Relaxed structures: SrPtZnAl2

In SrPtZnAl2, every Pt atom was replaced by Ni, Rh or Pd. Each began in the structure of SrPtZnAl2, and the atoms and the lattice relaxed within its symmetry.

SrPtZnAl2 (I4mm), relaxed in optB88-vdW (VASP):
{"group": "I4mm", "cell": {"a": 4.296, "c": 11.146}, "sites": [["Al", "4b", 0, 0.5, 0.2478], ["Pt", "2a", 0, 0, 0.6297], ["Sr", "2a", 0, 0, 0.9999], ["Zn", "2a", 0, 0, 0.3929]]}

SrPtZnAl2 (I4mm), relaxed in HSEsol (our DFT code):
{"group": "I4mm", "cell": {"a": 4.283, "c": 10.945}, "sites": [["Al", "4b", 0, 0.5, 0.2461], ["Pt", "2a", 0, 0, 0.631], ["Sr", "2a", 0, 0, 0.9994], ["Zn", "2a", 0, 0, 0.3957]]}

SrNiZnAl2 (I4mm), relaxed in optB88-vdW (VASP):
{"group": "I4mm", "cell": {"a": 4.211, "c": 10.991}, "sites": [["Al", "4b", 0, 0.5, 0.2427], ["Ni", "2a", 0, 0, 0.6325], ["Sr", "2a", 0, 0, 0.0012], ["Zn", "2a", 0, 0, 0.3991]]}

SrNiZnAl2 (I4mm), relaxed in r2SCAN-L (VASP):
{"group": "I4mm", "cell": {"a": 4.193, "c": 10.921}, "sites": [["Al", "4b", 0, 0.5, 0.2436], ["Ni", "2a", 0, 0, 0.6322], ["Sr", "2a", 0, 0, 0.0015], ["Zn", "2a", 0, 0, 0.3973]]}

SrNiZnAl2 (I4mm), relaxed in HSE06 (our DFT code):
{"group": "I4mm", "cell": {"a": 4.249, "c": 10.847}, "sites": [["Al", "4b", 0, 0.5, 0.2406], ["Ni", "2a", 0, 0, 0.6367], ["Sr", "2a", 0, 0, 0.0002], ["Zn", "2a", 0, 0, 0.4002]]}

SrNiZnAl2 (I4mm), relaxed in HSEsol (our DFT code):
{"group": "I4mm", "cell": {"a": 4.209, "c": 10.716}, "sites": [["Al", "4b", 0, 0.5, 0.2408], ["Ni", "2a", 0, 0, 0.6356], ["Sr", "2a", 0, 0, 0.0001], ["Zn", "2a", 0, 0, 0.4009]]}

SrRhZnAl2 (I4mm), relaxed in PBEsol (our DFT code):
{"group": "I4mm", "cell": {"a": 4.19, "c": 11.154}, "sites": [["Al", "4b", 0, 0.5, 0.2455], ["Rh", "2a", 0, 0, 0.6292], ["Sr", "2a", 0, 0, 0.0001], ["Zn", "2a", 0, 0, 0.3979]]}

SrRhZnAl2 (I4mm), relaxed in optB88-vdW (VASP):
{"group": "I4mm", "cell": {"a": 4.24, "c": 11.27}, "sites": [["Al", "4b", 0, 0.5, 0.2448], ["Rh", "2a", 0, 0, 0.631], ["Sr", "2a", 0, 0, 0.9998], ["Zn", "2a", 0, 0, 0.3978]]}

SrRhZnAl2 (I4mm), relaxed in r2SCAN-L (VASP):
{"group": "I4mm", "cell": {"a": 4.226, "c": 11.216}, "sites": [["Al", "4b", 0, 0.5, 0.2459], ["Rh", "2a", 0, 0, 0.6307], ["Sr", "2a", 0, 0, 0.9997], ["Zn", "2a", 0, 0, 0.396]]}

SrRhZnAl2 (I4mm), relaxed in HSE06 (our DFT code):
{"group": "I4mm", "cell": {"a": 4.229, "c": 11.326}, "sites": [["Al", "4b", 0, 0.5, 0.2429], ["Rh", "2a", 0, 0, 0.6325], ["Sr", "2a", 0, 0, 0.9999], ["Zn", "2a", 0, 0, 0.4001]]}

SrRhZnAl2 (I4mm), relaxed in HSEsol (our DFT code):
{"group": "I4mm", "cell": {"a": 4.186, "c": 11.224}, "sites": [["Al", "4b", 0, 0.5, 0.2435], ["Rh", "2a", 0, 0, 0.6312], ["Sr", "2a", 0, 0, 0.0001], ["Zn", "2a", 0, 0, 0.3999]]}

SrPdZnAl2 (I4mm), relaxed in PBEsol (our DFT code):
{"group": "I4mm", "cell": {"a": 4.243, "c": 11.089}, "sites": [["Al", "4b", 0, 0.5, 0.2491], ["Pd", "2a", 0, 0, 0.6277], ["Sr", "2a", 0, 0, 0.9999], ["Zn", "2a", 0, 0, 0.3923]]}

SrPdZnAl2 (I4mm), relaxed in optB88-vdW (VASP):
{"group": "I4mm", "cell": {"a": 4.29, "c": 11.22}, "sites": [["Al", "4b", 0, 0.5, 0.2489], ["Pd", "2a", 0, 0, 0.6291], ["Sr", "2a", 0, 0, 0], ["Zn", "2a", 0, 0, 0.3914]]}

SrPdZnAl2 (I4mm), relaxed in r2SCAN-L (VASP):
{"group": "I4mm", "cell": {"a": 4.279, "c": 11.14}, "sites": [["Al", "4b", 0, 0.5, 0.2502], ["Pd", "2a", 0, 0, 0.6288], ["Sr", "2a", 0, 0, 0.9999], ["Zn", "2a", 0, 0, 0.3892]]}

SrPdZnAl2 (I4mm), relaxed in HSE06 (our DFT code):
{"group": "I4mm", "cell": {"a": 4.322, "c": 11.112}, "sites": [["Al", "4b", 0, 0.5, 0.2478], ["Pd", "2a", 0, 0, 0.6317], ["Sr", "2a", 0, 0, 0.9996], ["Zn", "2a", 0, 0, 0.3913]]}

SrPdZnAl2 (I4mm), relaxed in HSEsol (our DFT code):
{"group": "I4mm", "cell": {"a": 4.28, "c": 10.992}, "sites": [["Al", "4b", 0, 0.5, 0.2482], ["Pd", "2a", 0, 0, 0.6306], ["Sr", "2a", 0, 0, 0.9995], ["Zn", "2a", 0, 0, 0.3919]]}

SrNiZnAl2 (I4mm), held on the lattice of SrPtZnAl2, relaxed in r2SCAN (our DFT code):
{"group": "I4mm", "cell": {"a": 4.281, "c": 11.062}, "sites": [["Al", "4b", 0, 0.5, 0.242], ["Ni", "2a", 0, 0, 0.6353], ["Sr", "2a", 0, 0, 0.0009], ["Zn", "2a", 0, 0, 0.3979]]}

SrNiZnAl2 (I4mm), held on the lattice of SrPtZnAl2, relaxed in PBEsol (our DFT code):
{"group": "I4mm", "cell": {"a": 4.249, "c": 11.018}, "sites": [["Al", "4b", 0, 0.5, 0.2419], ["Ni", "2a", 0, 0, 0.6332], ["Sr", "2a", 0, 0, 0.0011], ["Zn", "2a", 0, 0, 0.4001]]}

SrNiZnAl2 (I4mm), held on the lattice of SrPtZnAl2, relaxed in optB88-vdW (VASP):
{"group": "I4mm", "cell": {"a": 4.296, "c": 11.145}, "sites": [["Al", "4b", 0, 0.5, 0.2412], ["Ni", "2a", 0, 0, 0.6356], ["Sr", "2a", 0, 0, 0.0007], ["Zn", "2a", 0, 0, 0.3995]]}

SrNiZnAl2 (I4mm), held on the lattice of SrPtZnAl2, relaxed in r2SCAN-L (VASP):
{"group": "I4mm", "cell": {"a": 4.277, "c": 11.086}, "sites": [["Al", "4b", 0, 0.5, 0.2423], ["Ni", "2a", 0, 0, 0.6354], ["Sr", "2a", 0, 0, 0.0011], ["Zn", "2a", 0, 0, 0.3971]]}

SrNiZnAl2 (I4mm), held on the lattice of SrPtZnAl2, relaxed in HSE06 (our DFT code):
{"group": "I4mm", "cell": {"a": 4.319, "c": 11.067}, "sites": [["Al", "4b", 0, 0.5, 0.2393], ["Ni", "2a", 0, 0, 0.6393], ["Sr", "2a", 0, 0, 0.0002], ["Zn", "2a", 0, 0, 0.4002]]}

SrNiZnAl2 (I4mm), held on the lattice of SrPtZnAl2, relaxed in HSEsol (our DFT code):
{"group": "I4mm", "cell": {"a": 4.283, "c": 10.944}, "sites": [["Al", "4b", 0, 0.5, 0.2394], ["Ni", "2a", 0, 0, 0.6382], ["Sr", "2a", 0, 0, 0], ["Zn", "2a", 0, 0, 0.4012]]}
